Relaxed structures: YScInN3

Films of YScInN3 with (110) faces were cut to different thicknesses. Each has the bulk's composition, and bare surfaces. The in-plane lattice was held at the bulk's, and all atoms relaxed.

The (110) surface of YScInN3 (I4mm), 4.7 Å film, relaxed in PBEsol (Quantum ESPRESSO):
12
Lattice="7.3845 0.003 0 -1.4803 4.4323 0 0 0 15.3395" pbc="T T F"
N 1.404 2.932 6.483
Y 3.664 3.687 6.455
N 0.01 0.003 6.621
In 2.178 0.727 6.575
N 4.532 1.513 6.591
Sc -0.719 2.223 6.64
Sc 0.021 0.007 8.7
N -0.73 2.219 8.718
N 3.791 3.73 8.749
In 1.438 2.944 8.765
N 2.144 0.716 8.857
Y 4.404 1.471 8.885

The (110) surface of YScInN3 (I4mm), 7.0 Å film, relaxed in PBEsol (Quantum ESPRESSO):
18
Lattice="7.3845 0.003 0 -1.4803 4.4323 0 0 0 17.679" pbc="T T F"
Y 3.698 3.699 6.446
N 4.594 1.534 6.514
N 1.417 2.936 6.547
N 0.011 0.004 6.643
In 2.129 0.711 6.563
Sc -0.729 2.22 6.695
N 2.143 0.716 8.839
Y 4.355 1.455 8.839
N 6.628 2.214 8.839
In 1.458 2.95 8.839
N 3.771 3.723 8.839
Sc 5.896 4.433 8.839
N 0.011 0.004 11.036
Sc -0.729 2.22 10.984
In 2.129 0.711 11.116
N 1.417 2.936 11.132
N 4.594 1.534 11.165
Y 3.698 3.699 11.233

The (110) surface of YScInN3 (I4mm), 9.4 Å film, relaxed in PBEsol (Quantum ESPRESSO):
24
Lattice="7.3845 0.003 0 -1.4803 4.4323 0 0 0 20.0185" pbc="T T F"
Y 3.708 3.702 6.437
N 4.588 1.532 6.52
N 1.416 2.936 6.547
In 2.137 0.714 6.58
N 0.025 0.008 6.676
Sc -0.719 2.223 6.713
Y 4.376 1.462 8.833
In 1.431 2.941 8.832
N 3.786 3.728 8.783
N 2.147 0.717 8.889
N 6.631 2.215 8.853
Sc 5.899 4.434 8.868
N 1.406 2.933 11.129
In 2.171 0.725 11.187
N 4.526 1.512 11.236
Sc 6.64 2.218 11.15
Y 3.636 3.678 11.186
N 5.89 4.431 11.166
Sc 0.021 0.007 13.306
N -0.716 2.224 13.343
In 1.397 2.93 13.439
N 2.156 0.72 13.472
N 3.848 3.749 13.498
Y 4.448 1.486 13.581
